Relaxed structures: Mg3Pb5S8

One point defect at a time was put into Mg3Pb5S8: S vacancy (site 2 of 6); S vacancy (site 6 of 6); Pb vacancy (site 2 of 4). The perfect cell has 32 atoms. Its lattice was held, and the atoms relaxed.

Mg3Pb5S8 (Amm2), relaxed in r2SCAN:
{"group": "Amm2", "cell": {"a": 5.821, "b": 7.983, "c": 16.194}, "sites": [["Mg", "2b", 0.5, 0, 0.3703], ["Mg", "4d", 0, 0.2438, 0.2523], ["Pb", "2b", 0.5, 0, 0.1289], ["Pb", "2b", 0.5, 0, 0.6281], ["Pb", "2b", 0.5, 0, 0.8726], ["Pb", "4d", 0, 0.2445, 0.4973], ["S", "2a", 0, 0, 0.1459], ["S", "2a", 0, 0, 0.3657], ["S", "2a", 0, 0, 0.6419], ["S", "2a", 0, 0, 0.8576], ["S", "4e", 0.5, 0.2218, 0.4879], ["S", "4e", 0.5, 0.2292, 0.2568]]}

Mg3Pb5S8 (Amm2), relaxed in PBEsol:
{"group": "Amm2", "cell": {"a": 5.765, "b": 7.92, "c": 16.009}, "sites": [["Mg", "2b", 0.5, 0, 0.3702], ["Mg", "4d", 0, 0.244, 0.2524], ["Pb", "2b", 0.5, 0, 0.126], ["Pb", "2b", 0.5, 0, 0.6295], ["Pb", "2b", 0.5, 0, 0.8728], ["Pb", "4d", 0, 0.245, 0.4982], ["S", "2a", 0, 0, 0.1428], ["S", "2a", 0, 0, 0.3646], ["S", "2a", 0, 0, 0.6429], ["S", "2a", 0, 0, 0.8596], ["S", "4e", 0.5, 0.2232, 0.4888], ["S", "4e", 0.5, 0.23, 0.2561]]}

Mg3Pb5S8 (Amm2), relaxed in r2SCAN+rVV10:
{"group": "Amm2", "cell": {"a": 5.792, "b": 7.947, "c": 16.117}, "sites": [["Mg", "2b", 0.5, 0, 0.3701], ["Mg", "4d", 0, 0.2438, 0.2525], ["Pb", "2b", 0.5, 0, 0.1273], ["Pb", "2b", 0.5, 0, 0.6288], ["Pb", "2b", 0.5, 0, 0.8727], ["Pb", "4d", 0, 0.245, 0.4979], ["S", "2a", 0, 0, 0.1448], ["S", "2a", 0, 0, 0.3652], ["S", "2a", 0, 0, 0.6427], ["S", "2a", 0, 0, 0.8584], ["S", "4e", 0.5, 0.222, 0.488], ["S", "4e", 0.5, 0.2292, 0.2564]]}

A neutral S vacancy (site 2 of 6) in Mg3Pb5S8 (Amm2), 32-atom cell, relaxed in r2SCAN:
31
Lattice="0 -3.9914 -8.0972 -5.8205 7.9827 0 5.8205 7.9827 0" pbc="T T T"
S -2.879 1.764 -7.935
S 2.879 1.764 -7.935
S -2.957 6.241 -7.896
S 2.957 6.241 -7.896
Pb 0 6.29 -7.895
Pb 0 9.584 -7.854
Pb -2.955 3.996 -6.063
Pb 2.955 3.996 -6.063
S 0 0.152 -5.967
Mg -3.274 7.996 -6.045
Mg 3.274 7.996 -6.045
S 0 3.98 -5.672
S 0 12.006 -5.702
S -3.094 6.164 -4.19
S 3.094 6.164 -4.19
S -2.701 9.787 -4.243
S 2.701 9.787 -4.243
Mg 0 1.988 -4.105
Mg 0 -1.908 -4.049
Mg 0 5.716 -3.945
Mg 0 10.105 -3.936
S 0 7.831 -2.803
S 0 0.165 -2.429
S 0 11.997 -2.164
S 0 3.973 -2.146
Pb -2.847 7.988 -2.145
Pb 2.847 7.988 -2.145
Pb -2.914 3.982 -2.034
Pb 2.914 3.982 -2.034
Pb 0 1.82 -0.039
Pb 0 6.083 -0.032

A neutral S vacancy (site 2 of 6) in Mg3Pb5S8 (Amm2), 32-atom cell, relaxed in PBEsol:
31
Lattice="0 -3.96 -8.0045 -5.765 7.9199 0 5.765 7.9199 0" pbc="T T T"
S -2.856 1.755 -7.867
S 2.856 1.755 -7.867
S -2.913 6.169 -7.844
Pb 0 6.245 -7.794
S 2.913 6.169 -7.844
Pb 0 9.562 -7.733
Pb -2.911 3.959 -6.003
Pb 2.911 3.959 -6.003
Mg -3.194 7.924 -5.984
Mg 3.194 7.924 -5.984
S 0 0.08 -5.879
S 0 3.933 -5.672
S 0 11.924 -5.634
S -2.674 9.712 -4.179
S 2.674 9.712 -4.179
Mg 0 1.964 -4.051
S -2.933 6.108 -4.15
S 2.933 6.108 -4.15
Mg 0 -1.887 -4.009
Mg 0 5.744 -3.945
Mg 0 10.012 -3.863
S 0 7.788 -2.61
S 0 0.121 -2.376
S 0 3.918 -2.17
Pb -2.883 3.953 -2.071
Pb 2.883 3.953 -2.071
Pb -2.848 7.923 -2.055
Pb 2.848 7.923 -2.055
S 0 11.948 -2.127
Pb 0 6.025 -0.068
Pb 0 1.857 -0.009

A neutral S vacancy (site 2 of 6) in Mg3Pb5S8 (Amm2), 32-atom cell, relaxed in r2SCAN+rVV10:
31
Lattice="0 -3.9737 -8.0584 -5.7917 7.9475 0 5.7917 7.9475 0" pbc="T T T"
S -2.865 1.754 -7.904
S 2.865 1.754 -7.904
S -2.938 6.207 -7.871
S 2.938 6.207 -7.871
Pb 0 6.256 -7.851
Pb 0 9.559 -7.799
Pb -2.933 3.976 -6.04
Pb 2.933 3.976 -6.04
Mg -3.24 7.956 -6.017
Mg 3.24 7.956 -6.017
S 0 0.119 -5.933
S 0 3.954 -5.669
S 0 11.96 -5.667
S -3.016 6.135 -4.173
S 3.016 6.135 -4.173
S -2.697 9.743 -4.216
S 2.697 9.743 -4.216
Mg 0 1.973 -4.081
Mg 0 -1.897 -4.033
Mg 0 5.723 -3.951
Mg 0 10.06 -3.904
S 0 7.809 -2.736
S 0 0.138 -2.41
S 0 3.946 -2.161
S 0 11.968 -2.152
Pb -2.897 3.965 -2.053
Pb 2.897 3.965 -2.053
Pb -2.843 7.953 -2.101
Pb 2.843 7.953 -2.101
Pb 0 1.829 -0.027
Pb 0 6.066 -0.049

A neutral S vacancy (site 6 of 6) in Mg3Pb5S8 (Amm2), 32-atom cell, relaxed in r2SCAN:
31
Lattice="0 -3.9914 -8.0972 -5.8205 7.9827 0 5.8205 7.9827 0" pbc="T T T"
Pb 0 -1.783 -7.995
Pb 0 9.842 -8.017
S -2.895 1.793 -7.865
S 2.895 1.793 -7.865
S -2.874 6.208 -7.862
S 2.874 6.208 -7.862
S 0 3.919 -6.008
Pb -2.905 3.997 -6.033
Pb 2.905 3.997 -6.033
S 0 12.021 -6.007
Mg -2.788 7.989 -5.93
Mg 2.788 7.989 -5.93
S 0 -0.113 -5.746
S 0 8.117 -5.59
Mg 0 5.844 -4.31
Mg 0 10.2 -4.263
Mg 0 1.841 -4.061
S -2.657 6.157 -4.091
S 2.657 6.157 -4.091
S -2.934 9.82 -4.094
S 2.934 9.82 -4.094
Mg 0 -1.927 -4.044
S 0 3.945 -2.485
S 0 11.984 -2.492
S 0 -0.087 -2.229
Pb -2.879 3.991 -2.07
Pb 2.879 3.991 -2.07
Pb -2.884 7.99 -1.991
Pb 2.884 7.99 -1.991
Pb 0 6.178 -0.16
Pb 0 9.748 -0.161

A neutral S vacancy (site 6 of 6) in Mg3Pb5S8 (Amm2), 32-atom cell, relaxed in PBEsol:
31
Lattice="0 -3.96 -8.0045 -5.765 7.9199 0 5.765 7.9199 0" pbc="T T T"
Pb 0 -1.82 -7.959
Pb 0 9.781 -7.943
S -2.865 1.786 -7.794
S 2.865 1.786 -7.794
S -2.851 6.144 -7.795
S 2.851 6.144 -7.795
S 0 3.866 -5.921
Pb -2.883 3.963 -5.948
Pb 2.883 3.963 -5.948
Mg -2.801 7.925 -5.875
Mg 2.801 7.925 -5.875
S 0 11.949 -5.898
S 0 -0.074 -5.72
S 0 8.019 -5.586
Mg 0 5.816 -4.25
Mg 0 10.073 -4.182
Mg 0 -1.906 -4.014
Mg 0 1.85 -4.029
S -2.669 6.104 -4.045
S 2.669 6.104 -4.045
S -2.839 9.748 -4.042
S 2.839 9.748 -4.042
S 0 3.923 -2.432
S 0 11.898 -2.399
S 0 -0.051 -2.2
Pb -2.865 3.963 -2.054
Pb 2.865 3.963 -2.054
Pb -2.822 7.927 -1.925
Pb 2.822 7.927 -1.925
Pb 0 6.091 -0.159
Pb 0 9.702 -0.145

A neutral S vacancy (site 6 of 6) in Mg3Pb5S8 (Amm2), 32-atom cell, relaxed in r2SCAN+rVV10:
31
Lattice="0 -3.9737 -8.0584 -5.7917 7.9475 0 5.7917 7.9475 0" pbc="T T T"
Pb 0 -1.799 -7.987
Pb 0 9.795 -7.987
S -2.879 1.785 -7.83
S 2.879 1.785 -7.83
S -2.862 6.177 -7.829
S 2.862 6.177 -7.829
S 0 3.894 -5.969
Pb -2.893 3.978 -5.998
Pb 2.893 3.978 -5.998
S 0 11.974 -5.963
Mg -2.808 7.953 -5.903
Mg 2.808 7.953 -5.903
S 0 -0.095 -5.738
S 0 8.063 -5.575
Mg 0 5.827 -4.288
Mg 0 10.135 -4.231
Mg 0 1.846 -4.052
S -2.677 6.128 -4.071
S 2.677 6.128 -4.071
S -2.902 9.778 -4.071
S 2.902 9.778 -4.071
Mg 0 -1.916 -4.034
S 0 3.94 -2.467
S 0 11.93 -2.46
S 0 -0.073 -2.214
Pb -2.87 3.976 -2.063
Pb 2.87 3.976 -2.063
Pb -2.852 7.956 -1.96
Pb 2.852 7.956 -1.96
Pb 0 6.139 -0.168
Pb 0 9.724 -0.163

A neutral Pb vacancy (site 2 of 4) in Mg3Pb5S8 (Amm2), 32-atom cell, relaxed in r2SCAN:
31
Lattice="0 -3.9914 -8.0972 -5.8205 7.9827 0 5.8205 7.9827 0" pbc="T T T"
Pb 0 9.799 -8.086
Pb 0 -1.915 -8.018
Pb 0 2.024 -8.041
S -2.909 1.782 -7.879
S 2.909 1.782 -7.879
S -2.891 6.16 -7.92
S 2.891 6.16 -7.92
Pb -2.867 4.048 -6.075
Pb 2.867 4.048 -6.075
Mg -2.691 7.951 -5.998
Mg 2.691 7.951 -5.998
S 0 -0.022 -5.908
S 0 8.094 -5.883
S 0 12.022 -5.851
S 0 3.881 -5.736
S -2.801 6.125 -4.166
S 2.801 6.125 -4.166
Mg 0 -1.924 -4.116
Mg 0 1.947 -4.076
Mg 0 6.033 -4.115
S -2.826 9.847 -4.135
S 2.826 9.847 -4.135
Mg 0 9.915 -4.073
S 0 0.028 -2.405
S 0 7.888 -2.359
S 0 12.098 -2.427
S 0 3.955 -2.274
Pb -2.846 8.023 -2.053
Pb 2.846 8.023 -2.053
Pb -2.957 3.949 -2.029
Pb 2.957 3.949 -2.029

A neutral Pb vacancy (site 2 of 4) in Mg3Pb5S8 (Amm2), 32-atom cell, relaxed in PBEsol:
31
Lattice="0 -3.96 -8.0045 -5.765 7.9199 0 5.765 7.9199 0" pbc="T T T"
Pb 0 -1.915 -7.956
Pb 0 2.01 -7.98
Pb 0 9.73 -7.996
S -2.879 1.785 -7.812
S 2.879 1.785 -7.812
S -2.865 6.11 -7.838
S 2.865 6.11 -7.838
Pb -2.844 4.01 -6.002
Pb 2.844 4.01 -6.002
Mg -2.723 7.893 -5.924
Mg 2.723 7.893 -5.924
S 0 -0.016 -5.84
S 0 8.02 -5.81
S 0 11.904 -5.807
S 0 3.863 -5.677
Mg 0 -1.917 -4.07
Mg 0 5.987 -4.085
S -2.819 6.071 -4.097
S 2.819 6.071 -4.097
S -2.829 9.774 -4.086
S 2.829 9.774 -4.086
Mg 0 1.93 -4.031
Mg 0 9.837 -4.028
S 0 11.983 -2.404
S 0 0.028 -2.326
S 0 7.815 -2.319
S 0 3.938 -2.246
Pb -2.928 3.926 -2.022
Pb 2.928 3.926 -2.022
Pb -2.827 7.962 -1.988
Pb 2.827 7.962 -1.988

A neutral Pb vacancy (site 2 of 4) in Mg3Pb5S8 (Amm2), 32-atom cell, relaxed in r2SCAN+rVV10:
31
Lattice="0 -3.9737 -8.0584 -5.7917 7.9475 0 5.7917 7.9475 0" pbc="T T T"
Pb 0 -1.915 -7.996
Pb 0 2.023 -8.021
Pb 0 9.757 -8.047
S -2.864 6.131 -7.886
S 2.864 6.131 -7.886
S -2.893 1.779 -7.848
S 2.893 1.779 -7.848
Pb -2.853 4.029 -6.044
Pb 2.853 4.029 -6.044
Mg -2.705 7.917 -5.966
Mg 2.705 7.917 -5.966
S 0 -0.019 -5.881
S 0 8.046 -5.851
S 0 11.953 -5.832
S 0 3.882 -5.718
Mg 0 -1.919 -4.095
Mg 0 1.936 -4.064
Mg 0 6.014 -4.103
S -2.819 6.096 -4.137
S 2.819 6.096 -4.137
S -2.839 9.802 -4.117
S 2.839 9.802 -4.117
Mg 0 9.871 -4.054
S 0 0.028 -2.369
S 0 12.025 -2.413
S 0 3.95 -2.267
S 0 7.861 -2.338
Pb -2.943 3.933 -2.03
Pb 2.943 3.933 -2.03
Pb -2.838 7.989 -2.016
Pb 2.838 7.989 -2.016
